Relaxed structures: NiSi2

Films of NiSi2 with (311) faces were cut to different thicknesses. Each has the bulk's composition, and bare surfaces. The in-plane lattice was held at the bulk's, and all atoms relaxed.

NiSi2 (Fm-3m), relaxed in r2SCAN+rVV10:
{"group": "Fm-3m", "cell": {"a": 5.374}, "sites": [["Ni", "4a", 0, 0, 0], ["Si", "8c", 0.25, 0.25, 0.25]]}

The (311) surface of NiSi2 (Fm-3m), 4.9 Å film, relaxed in r2SCAN:
9
Lattice="3.8069 0 0 -1.9034 6.313 0 0 0 17.0625" pbc="T T F"
Si 0 5.66 6.613
Ni 0 3.371 7.022
Si 0 1.017 7.184
Si 1.903 2.851 8.107
Ni 1.903 0.574 8.531
Si 0 4.609 8.956
Si 0 0.131 9.878
Ni 1.903 4.09 10.04
Si 1.903 1.801 10.449

The (311) surface of NiSi2 (Fm-3m), 4.9 Å film, relaxed in PBEsol:
9
Lattice="3.8099 0 0 -1.905 6.318 0 0 0 17.0625" pbc="T T F"
Si 0 5.654 6.616
Ni 0 3.376 7.025
Si 0 1.023 7.192
Si 1.905 2.853 8.098
Ni 1.905 0.574 8.531
Si 0 4.613 8.964
Si 0 0.126 9.871
Ni 1.905 4.091 10.037
Si 1.905 1.813 10.447

The (311) surface of NiSi2 (Fm-3m), 4.9 Å film, relaxed in r2SCAN+rVV10:
9
Lattice="3.8002 0 0 -1.9001 6.302 0 0 0 17.0625" pbc="T T F"
Si 0 5.653 6.61
Ni 0 3.367 7.02
Si 0 1.018 7.182
Si 1.9 2.847 8.108
Ni 1.9 0.573 8.531
Si 0 4.601 8.955
Si 0 0.128 9.881
Ni 1.9 4.081 10.043
Si 1.9 1.795 10.452

The (311) surface of NiSi2 (Fm-3m), 9.8 Å film, relaxed in r2SCAN:
18
Lattice="3.8069 0 0 -1.9034 6.313 0 0 0 21.9375" pbc="T T F"
Si 0 5.67 6.595
Ni 0 3.349 7.019
Si 0 1.003 7.181
Si 1.903 2.791 8.077
Ni 1.903 0.515 8.647
Si 0 4.538 8.924
Si 1.903 6.291 9.785
Ni 1.903 3.984 10.148
Si 1.903 1.711 10.572
Si 0 3.454 11.365
Ni 0 1.181 11.789
Si 1.903 5.187 12.153
Si 1.903 0.627 13.014
Ni 0 4.65 13.29
Si 0 2.374 13.861
Si 1.903 4.162 14.757
Ni 1.903 1.816 14.919
Si 0 5.808 15.342

The (311) surface of NiSi2 (Fm-3m), 9.8 Å film, relaxed in PBEsol:
18
Lattice="3.8099 0 0 -1.905 6.318 0 0 0 21.9375" pbc="T T F"
Si 0 5.655 6.597
Ni 0 3.348 7.024
Si 0 1.002 7.181
Si 1.905 2.793 8.077
Ni 1.905 0.513 8.64
Si 0 4.539 8.93
Si 1.905 6.296 9.778
Ni 1.905 3.987 10.152
Si 1.905 1.713 10.568
Si 0 3.457 11.37
Ni 0 1.182 11.786
Si 1.905 5.191 12.159
Si 1.905 0.63 13.008
Ni 0 4.656 13.298
Si 0 2.376 13.86
Si 1.905 4.167 14.756
Ni 1.905 1.821 14.913
Si 0 5.832 15.341

The (311) surface of NiSi2 (Fm-3m), 9.8 Å film, relaxed in r2SCAN+rVV10:
18
Lattice="3.8002 0 0 -1.9001 6.302 0 0 0 21.9375" pbc="T T F"
Si 0 5.661 6.597
Ni 0 3.346 7.02
Si 0 1.004 7.183
Si 1.9 2.789 8.08
Ni 1.9 0.516 8.649
Si 0 4.531 8.926
Si 1.9 6.281 9.786
Ni 1.9 3.978 10.149
Si 1.9 1.709 10.573
Si 0 3.448 11.365
Ni 0 1.179 11.788
Si 1.9 5.177 12.152
Si 1.9 0.625 13.012
Ni 0 4.64 13.289
Si 0 2.367 13.858
Si 1.9 4.152 14.754
Ni 1.9 1.81 14.918
Si 0 5.797 15.341

The (311) surface of NiSi2 (Fm-3m), 14.6 Å film, relaxed in r2SCAN:
27
Lattice="3.8069 0 0 -1.9034 6.313 0 0 0 26.8125" pbc="T T F"
Si 0 5.624 6.6
Ni 0 3.307 7.05
Si 0 0.95 7.179
Si 1.903 2.746 8.077
Ni 1.903 0.467 8.661
Si 0 4.494 8.942
Si 1.903 6.238 9.782
Ni 1.903 3.938 10.196
Si 1.903 1.661 10.569
Si 0 3.403 11.384
Ni 0 1.114 11.812
Si 1.903 5.136 12.179
Si 1.903 0.568 13.008
Ni 0 4.591 13.406
Si 0 2.302 13.804
Si 1.903 4.046 14.634
Ni 1.903 1.756 15.001
Si 0 5.779 15.429
Si 0 1.208 16.244
Ni 1.903 5.245 16.617
Si 1.903 2.944 17.03
Si 0 4.688 17.871
Ni 0 2.403 18.151
Si 0 0.124 18.735
Si 1.903 1.92 19.633
Ni 0 5.876 19.763
Si 0 3.558 20.212

The (311) surface of NiSi2 (Fm-3m), 14.6 Å film, relaxed in PBEsol:
27
Lattice="3.8099 0 0 -1.905 6.318 0 0 0 26.8125" pbc="T T F"
Si 0 5.611 6.603
Ni 0 3.302 7.052
Si 0 0.946 7.181
Si 1.905 2.743 8.079
Ni 1.905 0.462 8.656
Si 0 4.491 8.947
Si 1.905 6.239 9.78
Ni 1.905 3.935 10.193
Si 1.905 1.657 10.569
Si 0 3.403 11.386
Ni 0 1.111 11.81
Si 1.905 5.137 12.178
Si 1.905 0.568 13.008
Ni 0 4.595 13.406
Si 0 2.304 13.804
Si 1.905 4.053 14.634
Ni 1.905 1.76 15.003
Si 0 5.787 15.427
Si 0 1.215 16.243
Ni 1.905 5.254 16.62
Si 1.905 2.951 17.033
Si 0 4.699 17.866
Ni 0 2.41 18.157
Si 0 0.129 18.734
Si 1.905 1.926 19.632
Ni 0 5.887 19.761
Si 0 3.579 20.21

The (311) surface of NiSi2 (Fm-3m), 14.6 Å film, relaxed in r2SCAN+rVV10:
27
Lattice="3.8002 0 0 -1.9001 6.302 0 0 0 26.8125" pbc="T T F"
Si 0 5.617 6.605
Ni 0 3.306 7.055
Si 0 0.953 7.187
Si 1.9 2.745 8.085
Ni 1.9 0.469 8.667
Si 0 4.489 8.948
Si 1.9 6.23 9.787
Ni 1.9 3.933 10.2
Si 1.9 1.66 10.573
Si 0 3.399 11.386
Ni 0 1.113 11.814
Si 1.9 5.128 12.181
Si 1.9 0.567 13.009
Ni 0 4.583 13.406
Si 0 2.298 13.804
Si 1.9 4.038 14.632
Ni 1.9 1.751 14.998
Si 0 5.768 15.426
Si 0 1.204 16.239
Ni 1.9 5.234 16.612
Si 1.9 2.937 17.025
Si 0 4.678 17.865
Ni 0 2.395 18.146
Si 0 0.119 18.728
Si 1.9 1.912 19.626
Ni 0 5.861 19.758
Si 0 3.55 20.208

The (311) surface of NiSi2 (Fm-3m), 19.5 Å film, relaxed in r2SCAN:
36
Lattice="3.8069 0 0 -1.9034 6.313 0 0 0 31.6875" pbc="T T F"
Si 0 5.637 6.626
Ni 0 3.315 7.065
Si 0 0.961 7.197
Si 1.903 2.749 8.095
Ni 1.903 0.474 8.686
Si 0 4.497 8.959
Si 1.903 6.233 9.803
Ni 1.903 3.934 10.214
Si 1.903 1.658 10.595
Si 0 3.386 11.393
Ni 0 1.102 11.842
Si 1.903 5.121 12.196
Si 1.903 0.539 13.024
Ni 0 4.56 13.425
Si 0 2.274 13.83
Si 1.903 4.001 14.63
Ni 1.903 1.715 15.046
Si 0 5.736 15.432
Si 0 1.151 16.255
Ni 1.903 5.171 16.641
Si 1.903 2.885 17.057
Si 0 4.613 17.858
Ni 0 2.327 18.263
Si 0 0.034 18.663
Si 1.903 1.766 19.491
Ni 0 5.785 19.846
Si 0 3.501 20.295
Si 1.903 5.229 21.092
Ni 1.903 2.953 21.473
Si 1.903 0.654 21.884
Si 0 2.39 22.729
Ni 0 0.1 23.002
Si 1.903 4.138 23.593
Si 0 5.926 24.491
Ni 0 3.572 24.623
Si 0 1.25 25.062

The (311) surface of NiSi2 (Fm-3m), 19.5 Å film, relaxed in PBEsol:
36
Lattice="3.8099 0 0 -1.905 6.318 0 0 0 31.6875" pbc="T T F"
Si 0 5.633 6.617
Ni 0 3.321 7.057
Si 0 0.968 7.191
Si 1.905 2.758 8.088
Ni 1.905 0.48 8.669
Si 0 4.506 8.953
Si 1.905 6.246 9.791
Ni 1.905 3.946 10.2
Si 1.905 1.667 10.585
Si 0 3.399 11.387
Ni 0 1.113 11.827
Si 1.905 5.133 12.188
Si 1.905 0.548 13.017
Ni 0 4.571 13.418
Si 0 2.281 13.825
Si 1.905 4.01 14.627
Ni 1.905 1.72 15.042
Si 0 5.741 15.433
Si 0 1.152 16.254
Ni 1.905 5.173 16.646
Si 1.905 2.882 17.06
Si 0 4.612 17.863
Ni 0 2.321 18.27
Si 0 0.026 18.671
Si 1.905 1.759 19.5
Ni 0 5.779 19.861
Si 0 3.493 20.3
Si 1.905 5.226 21.103
Ni 1.905 2.947 21.488
Si 1.905 0.646 21.897
Si 0 2.386 22.734
Ni 0 0.094 23.019
Si 1.905 4.135 23.599
Si 0 5.924 24.497
Ni 0 3.572 24.63
Si 0 1.259 25.07

The (311) surface of NiSi2 (Fm-3m), 19.5 Å film, relaxed in r2SCAN+rVV10:
36
Lattice="3.8002 0 0 -1.9001 6.302 0 0 0 31.6875" pbc="T T F"
Si 0 5.625 6.633
Ni 0 3.31 7.073
Si 0 0.96 7.207
Si 1.9 2.745 8.106
Ni 1.9 0.473 8.695
Si 0 4.488 8.968
Si 1.9 6.222 9.811
Ni 1.9 3.927 10.222
Si 1.9 1.654 10.603
Si 0 3.38 11.399
Ni 0 1.1 11.848
Si 1.9 5.111 12.201
Si 1.9 0.538 13.029
Ni 0 4.551 13.428
Si 0 2.269 13.833
Si 1.9 3.994 14.632
Ni 1.9 1.712 15.048
Si 0 5.725 15.432
Si 0 1.15 16.255
Ni 1.9 5.163 16.64
Si 1.9 2.88 17.055
Si 0 4.606 17.855
Ni 0 2.324 18.26
Si 0 0.035 18.659
Si 1.9 1.764 19.486
Ni 0 5.775 19.84
Si 0 3.495 20.288
Si 1.9 5.221 21.085
Ni 1.9 2.948 21.465
Si 1.9 0.653 21.876
Si 0 2.387 22.72
Ni 0 0.1 22.993
Si 1.9 4.13 23.582
Si 0 5.915 24.481
Ni 0 3.565 24.614
Si 0 1.25 25.054
